Relaxed structures: TiMoAlN

One point defect at a time was put into TiMoAlN: Al-on-Ti antisite; Mo vacancy; Ti-on-Mo antisite. The perfect cell has 32 atoms. Its lattice was held, and the atoms relaxed.

TiMoAlN (P-3m1), relaxed in r2SCAN+SOC:
{"group": "P-3m1", "cell": {"a": 2.915, "c": 13.966}, "sites": [["Al", "2d", "1/3", "2/3", 0.7474], ["Mo", "2d", "1/3", "2/3", 0.0962], ["N", "1a", 0, 0, 0], ["N", "1b", 0, 0, 0.5], ["Ti", "2d", "1/3", "2/3", 0.4144]]}

A neutral Al-on-Ti antisite in TiMoAlN (P-3m1), 32-atom cell, relaxed in r2SCAN:
{"group": "P3m1", "cell": {"a": 5.831, "c": 13.962}, "sites": [["Al", "1a", 0, 0, 0.2528], ["Al", "1a", 0, 0, 0.5831], ["Al", "1c", "2/3", "1/3", 0.7466], ["Al", "3d", 0.1661, 0.3323, 0.7472], ["Al", "3d", 0.5003, 0.0006, 0.2527], ["Mo", "1a", 0, 0, 0.9026], ["Mo", "1c", "2/3", "1/3", 0.0959], ["Mo", "3d", 0.1668, 0.3335, 0.0961], ["Mo", "3d", 0.5004, 0.0008, 0.904], ["N", "1b", "1/3", "2/3", 0.0001], ["N", "1b", "1/3", "2/3", 0.5011], ["N", "3d", 0.3276, 0.1638, 0.5013], ["N", "3d", 0.3328, 0.1664, 0.9999], ["Ti", "1c", "2/3", "1/3", 0.4152], ["Ti", "3d", 0.1678, 0.3356, 0.4145], ["Ti", "3d", 0.5006, 0.0012, 0.585]]}

A neutral Al-on-Ti antisite in TiMoAlN (P-3m1), 32-atom cell, relaxed in PBEsol:
{"group": "P3m1", "cell": {"a": 5.838, "c": 13.775}, "sites": [["Al", "1a", 0, 0, 0.252], ["Al", "1a", 0, 0, 0.5841], ["Al", "1c", "2/3", "1/3", 0.7478], ["Al", "3d", 0.1667, 0.3334, 0.7485], ["Al", "3d", 0.5008, 0.0015, 0.2517], ["Mo", "1a", 0, 0, 0.904], ["Mo", "1c", "2/3", "1/3", 0.0926], ["Mo", "3d", 0.1663, 0.3326, 0.0943], ["Mo", "3d", 0.5001, 0.0002, 0.9068], ["N", "1b", "1/3", "2/3", 0.0005], ["N", "1b", "1/3", "2/3", 0.5008], ["N", "3d", 0.3282, 0.1641, 0.5007], ["N", "3d", 0.3301, 0.165, 0.9998], ["Ti", "1c", "2/3", "1/3", 0.4157], ["Ti", "3d", 0.1676, 0.3352, 0.4147], ["Ti", "3d", 0.5004, 0.0009, 0.5843]]}

A neutral Al-on-Ti antisite in TiMoAlN (P-3m1), 32-atom cell, relaxed in r2SCAN+SOC:
{"group": "P3m1", "cell": {"a": 5.831, "c": 13.966}, "sites": [["Al", "1a", 0, 0, 0.2528], ["Al", "1a", 0, 0, 0.5831], ["Al", "1c", "2/3", "1/3", 0.7466], ["Al", "3d", 0.1661, 0.3323, 0.7472], ["Al", "3d", 0.5003, 0.0006, 0.2527], ["Mo", "1a", 0, 0, 0.9026], ["Mo", "1c", "2/3", "1/3", 0.0959], ["Mo", "3d", 0.1667, 0.3335, 0.0961], ["Mo", "3d", 0.5004, 0.0007, 0.904], ["N", "1b", "1/3", "2/3", 0.0001], ["N", "1b", "1/3", "2/3", 0.5011], ["N", "3d", 0.3276, 0.1638, 0.5013], ["N", "3d", 0.3327, 0.1663, 0.9999], ["Ti", "1c", "2/3", "1/3", 0.4152], ["Ti", "3d", 0.1678, 0.3356, 0.4145], ["Ti", "3d", 0.5006, 0.0011, 0.585]]}

A neutral Mo vacancy in TiMoAlN (P-3m1), 32-atom cell, relaxed in r2SCAN:
{"group": "P3m1", "cell": {"a": 5.831, "c": 13.962}, "sites": [["Al", "1a", 0, 0, 0.7495], ["Al", "1b", "1/3", "2/3", 0.2473], ["Al", "3d", 0.0027, 0.5014, 0.7506], ["Al", "3d", 0.3256, 0.1628, 0.2485], ["Mo", "1b", "1/3", "2/3", 0.9159], ["Mo", "3d", 0.0115, 0.5057, 0.0911], ["Mo", "3d", 0.3199, 0.1599, 0.908], ["N", "1c", "2/3", "1/3", 0.0006], ["N", "1c", "2/3", "1/3", 0.4989], ["N", "3d", 0.1613, 0.3226, 0.0022], ["N", "3d", 0.1664, 0.3327, 0.4991], ["Ti", "1a", 0, 0, 0.4101], ["Ti", "1b", "1/3", "2/3", 0.5862], ["Ti", "3d", 0.0008, 0.5004, 0.4144], ["Ti", "3d", 0.332, 0.166, 0.5851]]}

A neutral Mo vacancy in TiMoAlN (P-3m1), 32-atom cell, relaxed in PBEsol:
{"group": "P3m1", "cell": {"a": 5.838, "c": 13.775}, "sites": [["Al", "1b", "1/3", "2/3", 0.7499], ["Al", "1c", "2/3", "1/3", 0.247], ["Al", "3d", 0.1707, 0.3414, 0.2477], ["Al", "3d", 0.3373, 0.1686, 0.7509], ["Mo", "1c", "2/3", "1/3", 0.9192], ["Mo", "3d", 0.1728, 0.3455, 0.9091], ["Mo", "3d", 0.3438, 0.1719, 0.0894], ["N", "1a", 0, 0, 0.0001], ["N", "1a", 0, 0, 0.499], ["N", "3d", 0.0007, 0.5003, 0.499], ["N", "3d", 0.0148, 0.5074, 0.0028], ["Ti", "1b", "1/3", "2/3", 0.411], ["Ti", "1c", "2/3", "1/3", 0.5855], ["Ti", "3d", 0.1672, 0.3345, 0.5846], ["Ti", "3d", 0.3338, 0.1669, 0.4146]]}

A neutral Mo vacancy in TiMoAlN (P-3m1), 32-atom cell, relaxed in r2SCAN+SOC:
{"group": "P3m1", "cell": {"a": 5.831, "c": 13.966}, "sites": [["Al", "1b", "1/3", "2/3", 0.7495], ["Al", "1c", "2/3", "1/3", 0.2473], ["Al", "3d", 0.1705, 0.341, 0.2485], ["Al", "3d", 0.336, 0.168, 0.7506], ["Mo", "1c", "2/3", "1/3", 0.9159], ["Mo", "3d", 0.1734, 0.3468, 0.908], ["Mo", "3d", 0.3447, 0.1724, 0.0911], ["N", "1a", 0, 0, 0.0006], ["N", "1a", 0, 0, 0.4989], ["N", "3d", 0.0006, 0.5003, 0.4991], ["N", "3d", 0.0107, 0.5054, 0.0022], ["Ti", "1b", "1/3", "2/3", 0.4102], ["Ti", "1c", "2/3", "1/3", 0.5861], ["Ti", "3d", 0.1673, 0.3346, 0.5851], ["Ti", "3d", 0.3341, 0.1671, 0.4145]]}

A neutral Ti-on-Mo antisite in TiMoAlN (P-3m1), 32-atom cell, relaxed in r2SCAN:
{"group": "P3m1", "cell": {"a": 5.831, "c": 13.962}, "sites": [["Al", "1a", 0, 0, 0.748], ["Al", "1b", "1/3", "2/3", 0.2524], ["Al", "3d", 0.0014, 0.5007, 0.7482], ["Al", "3d", 0.3297, 0.1649, 0.2522], ["Mo", "1b", "1/3", "2/3", 0.9073], ["Mo", "3d", 0.3317, 0.1658, 0.9044], ["Mo", "3d", 0.5004, 0.0008, 0.0971], ["N", "1c", "2/3", "1/3", 0.0012], ["N", "1c", "2/3", "1/3", 0.5001], ["N", "3d", 0.1657, 0.3313, 0.9994], ["N", "3d", 0.1664, 0.3328, 0.5], ["Ti", "1a", 0, 0, 0.0865], ["Ti", "1a", 0, 0, 0.4128], ["Ti", "1b", "1/3", "2/3", 0.5857], ["Ti", "3d", 0.3328, 0.1664, 0.5857], ["Ti", "3d", 0.5, 0.0001, 0.4149]]}

A neutral Ti-on-Mo antisite in TiMoAlN (P-3m1), 32-atom cell, relaxed in PBEsol:
{"group": "P3m1", "cell": {"a": 5.838, "c": 13.775}, "sites": [["Al", "1a", 0, 0, 0.7484], ["Al", "1b", "1/3", "2/3", 0.2512], ["Al", "3d", 0.003, 0.5015, 0.7491], ["Al", "3d", 0.3309, 0.1655, 0.2514], ["Mo", "1b", "1/3", "2/3", 0.9122], ["Mo", "3d", 0.3319, 0.1659, 0.9056], ["Mo", "3d", 0.5001, 0.0003, 0.0945], ["N", "1c", "2/3", "1/3", 0.0005], ["N", "1c", "2/3", "1/3", 0.5], ["N", "3d", 0.1633, 0.3267, 0.9999], ["N", "3d", 0.1663, 0.3327, 0.5], ["Ti", "1a", 0, 0, 0.0863], ["Ti", "1a", 0, 0, 0.4133], ["Ti", "1b", "1/3", "2/3", 0.5853], ["Ti", "3d", 0, 0.5, 0.4152], ["Ti", "3d", 0.333, 0.1665, 0.5853]]}

A neutral Ti-on-Mo antisite in TiMoAlN (P-3m1), 32-atom cell, relaxed in r2SCAN+SOC:
{"group": "P3m1", "cell": {"a": 5.831, "c": 13.966}, "sites": [["Al", "1b", "1/3", "2/3", 0.7479], ["Al", "1c", "2/3", "1/3", 0.2525], ["Al", "3d", 0.1685, 0.337, 0.2523], ["Al", "3d", 0.3345, 0.1673, 0.7481], ["Mo", "1c", "2/3", "1/3", 0.9069], ["Mo", "3d", 0.1674, 0.3349, 0.9045], ["Mo", "3d", 0.3326, 0.1663, 0.0972], ["N", "1a", 0, 0, 0.0013], ["N", "1a", 0, 0, 0.5001], ["N", "3d", 0.0005, 0.5003, 0.5], ["N", "3d", 0.0015, 0.5008, 0.9994], ["Ti", "1b", "1/3", "2/3", 0.0865], ["Ti", "1b", "1/3", "2/3", 0.4129], ["Ti", "1c", "2/3", "1/3", 0.5857], ["Ti", "3d", 0.1669, 0.3338, 0.5856], ["Ti", "3d", 0.3333, 0.1666, 0.415]]}
